Computed properties of AgInSn (R3m)

The starting structure is that of In (R-3m), with 1/3 of the In replaced by Sn and 1/3 of the In replaced by Ag in one ordered arrangement.

r2SCAN: meta-GGA DFT (our DFT code), gave the structure
PBEsol: plane-wave DFT (our DFT code), relaxed for itself
PET-MAD-S 1.6: machine-learned potential, relaxed for itself
PBE: plane-wave DFT (VASP), relaxed for itself

Computing times, on virtual CPUs of a shared Intel Xeon (Granite Rapids) server
Method | k-points | One run
r2SCAN (our DFT code) | 13×13×13 | 2.6 min on 1 CPU
r2SCAN (VASP) | 13×13×13 | not given
PBEsol (our DFT code) | 13×13×13 | 94 s on 1 CPU
PBE (VASP) | 13×13×13 | not given
r2SCAN+SOC (our DFT code) | 13×13×13 | 5.1 min on 2 CPUs
PET-MAD-S 1.6 | n/a | under 1 s on 1 CPU
One run is the wall time to compute the 3-atom cell from scratch, at fixed geometry with those k-points, plus any analysis of its bands, orbitals and charges, which differs between methods.

The density of states is a broadened average over interpolated bands, and can be 20% or more from the value at the Fermi level itself. The Fermi velocity is from interpolated bands, which at times puts it 10 to 20% too low.

The crystal is trigonal (R3m). Its primitive cell in JSON:
{"lattice_angstrom": [[1.6925, 2.9315, 0.0], [-1.6925, 2.9315, 0.0], [0.0, -1.9543, 7.0868]], "species": ["Ag", "In", "Sn"], "fractional": [[0.2214, 0.2214, 0.6643], [0.7848, 0.7848, 0.3545], [0.9937, 0.9937, 0.9812]]}

Property | r2SCAN | PBEsol | PET-MAD-S 1.6 | PBE
Formation energy (eV/atom) | 0.132 | 0.049 | 0.119 | 0.062
Volume per atom (Å³) | 23.44 | 22.65 | 23.13 | 24.17
Density of states at E_F (states/eV per atom) | 0.42 | 0.42 | n/a | 0.44
Highest phonon at Γ (cm⁻¹) | n/a | 125 | 114 | n/a
Mean Fermi velocity (10⁵ m/s) | 10.6 | 10.6 | n/a | 10.3

It has no band gap in r2SCAN.

At 0 K, PBEsol finds almost no stiffness against one strain. In r2SCAN it is unstable against its elements.